Relaxed structures: Ca2Pd3Sn2

One point defect at a time was put into Ca2Pd3Sn2: Ca vacancy (13-fold site); Sn vacancy (11-fold site). The perfect cell has 28 atoms. Its lattice was held, and the atoms relaxed.

Ca2Pd3Sn2 (R3m), relaxed in PBEsol:
{"group": "R3m", "cell": {"a": 4.689, "c": 22.89}, "sites": [["Ca", "3a", 0, 0, 0.5105], ["Ca", "3a", 0, 0, 0.9994], ["Pd", "3a", 0, 0, 0.1279], ["Pd", "3a", 0, 0, 0.3848], ["Pd", "3a", 0, 0, 0.8749], ["Sn", "3a", 0, 0, 0.253], ["Sn", "3a", 0, 0, 0.7542]]}

A neutral Ca vacancy (13-fold site) in Ca2Pd3Sn2 (R3m), 28-atom cell, relaxed in PBEsol (doubtful: the cell, or its vacuum, may be too small for this result):
{"group": "R3m", "cell": {"a": 9.379, "c": 22.89}, "sites": [["Ca", "3a", 0, 0, 0.5046], ["Ca", "9b", 0.0171, 0.5086, 0.9856], ["Ca", "9b", 0.1735, 0.3471, 0.8367], ["Pd", "3a", 0, 0, 0.0776], ["Pd", "3a", 0, 0, 0.3825], ["Pd", "3a", 0, 0, 0.6281], ["Pd", "9b", 0.0096, 0.5048, 0.3735], ["Pd", "9b", 0.1035, 0.2071, 0.9681], ["Pd", "9b", 0.1675, 0.335, 0.4471], ["Sn", "3a", 0, 0, 0.2486], ["Sn", "3a", 0, 0, 0.747], ["Sn", "9b", 0.1671, 0.3342, 0.5796], ["Sn", "9b", 0.1681, 0.3362, 0.0772]]}

A neutral Sn vacancy (11-fold site) in Ca2Pd3Sn2 (R3m), 28-atom cell, relaxed in PBEsol:
{"group": "R3m", "cell": {"a": 9.379, "c": 22.89}, "sites": [["Ca", "3a", 0, 0, 0.0048], ["Ca", "3a", 0, 0, 0.4905], ["Ca", "9b", 0.0222, 0.5111, 0.4842], ["Ca", "9b", 0.1737, 0.3474, 0.3349], ["Pd", "3a", 0, 0, 0.1287], ["Pd", "3a", 0, 0, 0.6067], ["Pd", "3a", 0, 0, 0.8849], ["Pd", "9b", 0.0093, 0.5046, 0.8717], ["Pd", "9b", 0.028, 0.514, 0.1265], ["Pd", "9b", 0.1681, 0.3362, 0.947], ["Sn", "3a", 0, 0, 0.2478], ["Sn", "9b", 0.0004, 0.5002, 0.7463], ["Sn", "9b", 0.1674, 0.3347, 0.5796]]}
